K2PbSeSO8 (R3m)

K2PbSeSO8 was modelled from K2PbS2O8 (R-3m) by replacing 50% of the S by Se in an ordered pattern.

Structure relaxed by HSE06 in our DFT code. Relaxed separately: r2SCAN (our DFT code) and the machine-learned potential MACE-MPA-0.

Computing times, on virtual CPUs of a shared AMD EPYC server
Method | k-points | One run
HSE06 (our DFT code) | 5×5×5 | 71 s on 4 CPUs
r2SCAN (our DFT code) | 5×5×5 | 47 s on 1 CPU
MN15-L (VASP) | 5×5×5 | not given
r2SCAN+rVV10 (our DFT code) | 5×5×5 | 35 s on 1 CPU
RS-DDH (our DFT code) | 3×3×3 | 82 s on 1 CPU
HSE06+BSE (VASP) | 5×5×5 | not given
MACE-MPA-0 | n/a | under 1 s on 1 CPU
One run is the wall time to compute the 13-atom cell from scratch, at fixed geometry with those k-points, plus any analysis of its bands, orbitals and charges, which differs between methods. One run of RS-DDH (our DFT code) leaves out the run for its permittivity. The time of a method with +BSE in its name includes its semilocal bands and screening, but not the run whose gap it borrows.

Spin-orbit coupling is left out of the properties listed below, though the crystal holds Pb. The formation energy's elemental references include the S8 molecule.

The crystal is trigonal (R3m). Its primitive cell in extended XYZ format, in Å:
13
Lattice="-2.8295 4.9008 0 2.8295 4.9008 0 2.8295 -1.6336 -7.0578" pbc="T T T"
O 0 3.267 -0.194
O 2.83 4.901 -7.012
O 1.21 5.836 -1.928
O 1.487 2.408 -5.084
O 0 7.931 -1.928
O 0 4.985 -5.084
O -1.21 5.836 -1.928
O 1.342 7.309 -5.084
Se 2.83 1.634 -5.63
S 0 6.534 -1.424
K 0 3.267 -2.781
K 2.829 4.901 -4.251
Pb 2.83 4.901 -0.021

At 0 K, HSE06 finds a vibration that is very soft or unstable, though r2SCAN finds no imaginary vibration at the zone centre.

Band gap (eV): HSE06 gives 5.59, r2SCAN gives 4.55
Formation energy (eV/atom): HSE06 gives −1.479, r2SCAN gives −1.597, MACE-MPA-0 gives −1.608
Volume per atom (Å³): HSE06 gives 15.06, r2SCAN gives 14.63, MACE-MPA-0 gives 15.69
Bulk modulus (GPa): MACE-MPA-0 gives 30
Harmonic-mean hole mass (m_e): r2SCAN gives 2.97

In HSE06 the gap is indirect. The hybrid RS-DDH in our DFT code disagrees on the band gap, giving 7.11 eV. Excitons were added by the Bethe-Salpeter equation (HSE06+BSE, in VASP), on PBEsol bands moved rigidly to the gap of HSE06. In tests, such excitons' binding energies lay up to 35% above those of published calculations. The ions are held still. In a polar crystal their screening weakens the real binding, at times severalfold if it is well under 1 eV. The equation's k-mesh and limited bands can put its refractive index 5% off, or 10% near the absorption edge. HSE06's gap is often 1 to 3 eV too narrow in a wide-gap crystal, and about 1 eV in a thin film, which puts the excitons too low by as much, and an index up to 15% too high. In HSE06+BSE, the lowest direct exciton's binding energy is 1.49 eV, the lowest bright exciton's energy is 4.87 eV and the mean refractive index at 589 nm is 1.85. The binding energy counts from the smallest direct gap, and that exciton is dark or weak.